Relaxed structures: CO2

Hydrostatic pressure was applied to CO2. The atoms and the lattice relaxed at each pressure.

CO2 (P42/mnm), relaxed in PBEsol+D3(BJ) (VASP):
{"group": "P4_2/mnm", "cell": {"a": 4.284, "c": 4.558}, "sites": [["C", "2a", 0, 0, 0], ["O", "4f", 0.1936, 0.1936, 0]]}

CO2 (P42/mnm), relaxed in LDA (SIESTA):
{"group": "P4_2/mnm", "cell": {"a": 4.065, "c": 4.26}, "sites": [["C", "2a", 0, 0, 0], ["O", "4f", 0.206, 0.206, 0]]}

CO2 (P42/mnm), at 0.5 GPa, relaxed in PBEsol+D3(BJ) (VASP):
{"group": "P4_2/mnm", "cell": {"a": 4.19, "c": 4.519}, "sites": [["C", "2a", 0, 0, 0], ["O", "4f", 0.1978, 0.1978, 0]]}

CO2 (P42/mnm), at 0.5 GPa, relaxed in LDA (SIESTA):
{"group": "P4_2/mnm", "cell": {"a": 4.032, "c": 4.236}, "sites": [["C", "2a", 0, 0, 0], ["O", "4f", 0.2076, 0.2076, 0]]}

CO2 (P42/mnm), at 1 GPa, relaxed in PBEsol+D3(BJ) (VASP):
{"group": "P4_2/mnm", "cell": {"a": 4.117, "c": 4.494}, "sites": [["C", "2a", 0, 0, 0], ["O", "4f", 0.2013, 0.2013, 0]]}

CO2 (P42/mnm), at 1 GPa, relaxed in LDA (SIESTA):
{"group": "P4_2/mnm", "cell": {"a": 4.002, "c": 4.214}, "sites": [["C", "2a", 0, 0, 0], ["O", "4f", 0.2091, 0.2091, 0]]}

CO2 (P42/mnm), at 1.5 GPa, relaxed in PBEsol+D3(BJ) (VASP):
{"group": "P4_2/mnm", "cell": {"a": 4.063, "c": 4.469}, "sites": [["C", "2a", 0, 0, 0], ["O", "4f", 0.2039, 0.2039, 0]]}

CO2 (P42/mnm), at 1.5 GPa, relaxed in LDA (SIESTA):
{"group": "P4_2/mnm", "cell": {"a": 3.975, "c": 4.195}, "sites": [["C", "2a", 0, 0, 0], ["O", "4f", 0.2104, 0.2104, 0]]}

CO2 (P42/mnm), at 2 GPa, relaxed in PBEsol+D3(BJ) (VASP):
{"group": "P4_2/mnm", "cell": {"a": 4.02, "c": 4.446}, "sites": [["C", "2a", 0, 0, 0], ["O", "4f", 0.206, 0.206, 0]]}

CO2 (P42/mnm), at 2 GPa, relaxed in LDA (SIESTA):
{"group": "P4_2/mnm", "cell": {"a": 3.951, "c": 4.18}, "sites": [["C", "2a", 0, 0, 0], ["O", "4f", 0.2117, 0.2117, 0]]}
